Crystal record: KPrH2 (P-3m1)

KPrH2 was modelled from LiLaH2 (P-3m1; itself made from LaI by substitution) by replacing Li by K, then replacing La by Pr.

The DFT code relaxed the cell in PBEsol, with the DFT code's soft PAW datasets, plane waves to 420 eV, Gaussian smearing of 0.1 eV. A copy was also relaxed with the machine-learned potential MACE-MPA-0 and r2SCAN.

Computing times, on virtual CPUs of a shared Intel Xeon (Granite Rapids) server
Method | k-points | One run
PBEsol | 12×12×5 | 65 s on 1 CPU
r2SCAN | 12×12×5 | 1.9 min on 1 CPU
MACE-MPA-0 | n/a | under 1 s on 1 CPU
One run is the wall time to compute the 4-atom cell from scratch, at fixed geometry with those k-points, plus any analysis of its bands, orbitals and charges, which differs between methods.

A machine-learned potential finds that this structure, once disturbed, distorts and gains at least 91 meV per atom. The density of states is a broadened average over interpolated bands, and can be 20% or more from the value at the Fermi level itself. PBEsol: Without U the 4f levels lie too near the Fermi level. r2SCAN: Without U the 4f levels lie too near the Fermi level. Bulk KPrH2 was computed with parallel spins. At its relaxed geometry under PBEsol, the lower of two antiparallel starts ends within 15 meV per magnetic atom, so the true order is left open.

The crystal is trigonal (P-3m1). Its primitive cell in JSON:
{"lattice_angstrom": [[3.4294, 0.0, 0.0], [-1.7147, 2.97, 0.0], [0.0, 0.0, 6.8427]], "species": ["H", "H", "K", "Pr"], "fractional": [[0.6667, 0.3333, 0.7871], [0.3333, 0.6667, 0.2129], [0.0, 0.0, 0.5], [0.0, 0.0, 0.0]]}

At 0 K, PBEsol finds no imaginary vibration at the zone centre, though MACE-MPA-0 finds it unstable, with imaginary vibration at the zone centre (down to 43i cm⁻¹).

Formation energy (eV/atom): PBEsol gives −0.172, MACE-MPA-0 gives −0.202
Spin moment per atom (μB): PBEsol gives 0.64, r2SCAN gives 0.84
Volume per atom (Å³): PBEsol gives 17.42, MACE-MPA-0 gives 23.40
Density of states at E_F (states/eV per atom): PBEsol gives 1.94, r2SCAN gives 1.12

It has no band gap in PBEsol, and the states at the Fermi level are mainly Pr f.